Zn5Se3Te2 (R3m)

Zn5Se3Te2 was modelled from Cd5Se3Te2 (R3m; itself made from CdSe by substitution) by replacing Cd by Zn.

The geometry is from r2SCAN (our DFT code, 500 eV cutoff) under symmetry constraints. Values from the hybrid HSE06 (our DFT code) follow a separate relaxation.

Computing times, on virtual CPUs of a shared AMD EPYC server
Method | k-points | One run
r2SCAN (our DFT code) | 7×7×7 | 3.1 min on 1 CPU
TM (VASP) | 7×7×7 | not given
HSEsol+SOC (our DFT code) | 4×4×4 | 3.3 min on 12 CPUs
HSE06 (our DFT code) | 4×4×4 | 2 min on 2 CPUs
One run is the wall time to compute the 10-atom cell from scratch, at fixed geometry with those k-points, plus any analysis of its bands, orbitals and charges, which differs between methods. Semilocal runs correct the energies, forces and stresses of HSE06 (our DFT code) for a coarse k-mesh, and a single run's time leaves them out.

Spin-orbit coupling is left out of the properties listed below, though the crystal holds Te. For the thermal conductivity, force constants were fitted to randomly displaced supercells, with k-meshes of their own, for the phonons' Boltzmann equation with three-phonon, four-phonon and isotope scattering. The crystal is perfect, ordered and at its 0 K volume, and conduction and scattering by electrons are left out. With r2SCAN or PBEsol, half of about 90 measured crystals came within a fifth and nine in ten within a factor of 2, not counting the softest and most anharmonic, for which no value is given. A random alloy can conduct several times less than an ordered one, and tens of times less if its masses differ widely. A learned potential lacks long-range dipole forces, and is typically 10 to 25% from DFT. The HSE06 k-mesh is coarse, which can put its gap about 0.1 eV off.

Property | r2SCAN | HSE06
Band gap (eV) | 1.04 | 1.47
Formation energy (eV/atom) | −0.705 | −0.745
Volume per atom (Å³) | 25.03 | 25.46
Mean lattice thermal conductivity at 300 K (W/(m K)) | 10.01 | n/a

In r2SCAN the gap is direct; the valence edge is mainly Te p; the conduction edge is mainly Zn s and Se s. Local-orbital LDA in the program CP2K disagrees on the band gap, giving 0.36 eV. OptB86b-vdW in the program VASP disagrees on the band gap, giving 0.47 eV.

A sample of this composition has been made, with a cell that fits F-43m (Suthagar et al., 2012).

At 0 K, r2SCAN finds no imaginary vibration at the zone centre.

The crystal is trigonal (R3m). Its primitive cell in POSCAR format:
Zn5Se3Te2
1.0
-4.1386 0 0
2.0693 -3.5842 0
2.0693 1.1947 16.8756
Se Zn Te
3 5 2
Direct
0.4969 0.2485 0.7454
0.7036 0.8518 0.5553
0.1002 0.0501 0.1504
0.0036 0.0018 0.0054
0.1934 0.5967 0.7901
0.3998 0.1999 0.5997
0.6069 0.8035 0.4104
0.7967 0.3984 0.1951
0.2978 0.6489 0.9466
0.9011 0.4505 0.3516